Relaxed structures: Hf3Zr

The amount of Nb in Hf3Zr was varied, by putting it in place of one Zr atom in cells of 32 and 16 atoms. In each cell the atoms and the lattice relaxed.

Nb substituting for Zr in Hf3Zr (Pmm2), 12.5% Nb, relaxed in PBEsol:
{"group": "Imm2", "cell": {"a": 10.058, "b": 12.63, "c": 10.927}, "sites": [["Hf", "4c", 0.2492, 0.5, 0.917], ["Hf", "4c", 0.2492, 0, 0.9184], ["Hf", "4d", 0, 0.1225, 0.331], ["Hf", "4d", 0, 0.1235, 0.8381], ["Hf", "4d", 0, 0.3739, 0.8325], ["Hf", "4d", 0, 0.3742, 0.3328], ["Hf", "8e", 0.2476, 0.123, 0.1654], ["Hf", "8e", 0.249, 0.2488, 0.4154], ["Hf", "8e", 0.2495, 0.1252, 0.6685], ["Nb", "2a", 0, 0, 0.0813], ["Zr", "2a", 0, 0, 0.5832], ["Zr", "2b", 0, 0.5, 0.0835], ["Zr", "2b", 0, 0.5, 0.5838], ["Zr", "4d", 0, 0.2488, 0.082], ["Zr", "4d", 0, 0.2495, 0.5837]]}

Nb substituting for Zr in Hf3Zr (Pmm2), 25% Nb, relaxed in PBEsol:
{"group": "Fmm2", "cell": {"a": 10.056, "b": 12.572, "c": 10.901}, "sites": [["Hf", "8b", 0.25, 0.25, 0.2101], ["Hf", "8c", 0, 0.1229, 0.7936], ["Hf", "8c", 0, 0.1251, 0.2896], ["Hf", "8d", 0.2474, 0, 0.2054], ["Hf", "16e", 0.2491, 0.1232, 0.9583], ["Nb", "4a", 0, 0, 0.042], ["Zr", "4a", 0, 0, 0.5423], ["Zr", "8c", 0, 0.2472, 0.0426]]}
